Relaxed structures: CrCo7

In CrCo7, every Cr atom was replaced by Mn or Mo. Each began in the structure of CrCo7, and the atoms and the lattice relaxed within its symmetry.

CrCo7 (P-6m2), spin-polarized, relaxed in LDA (doubtful):
{"group": "P-6m2", "cell": {"a": 4.861, "c": 3.875}, "sites": [["Co", "1d", "1/3", "2/3", 0.5], ["Co", "3j", 0.0017, 0.5009, 0], ["Co", "3k", 0.3348, 0.1674, 0.5], ["Cr", "1a", 0, 0, 0]]}

CrCo7 (P-6m2), spin-polarized, relaxed in r2SCAN (doubtful):
{"group": "P-6m2", "cell": {"a": 5.003, "c": 4.007}, "sites": [["Co", "1d", "1/3", "2/3", 0.5], ["Co", "3j", 0.5002, 0.0005, 0], ["Co", "3k", 0.3405, 0.1702, 0.5], ["Cr", "1a", 0, 0, 0]]}

MnCo7 (P-6m2), spin-polarized, relaxed in LDA (doubtful):
{"group": "P-6m2", "cell": {"a": 4.855, "c": 3.868}, "sites": [["Co", "1d", "1/3", "2/3", 0.5], ["Co", "3j", 0.5003, 0.0006, 0], ["Co", "3k", 0.3329, 0.1664, 0.5], ["Mn", "1a", 0, 0, 0]]}

MoCo7 (P-6m2), spin-polarized, relaxed in LDA:
{"group": "P-6m2", "cell": {"a": 4.941, "c": 3.937}, "sites": [["Co", "1d", "1/3", "2/3", 0.5], ["Co", "3j", 0.0034, 0.5017, 0], ["Co", "3k", 0.3448, 0.1724, 0.5], ["Mo", "1a", 0, 0, 0]]}
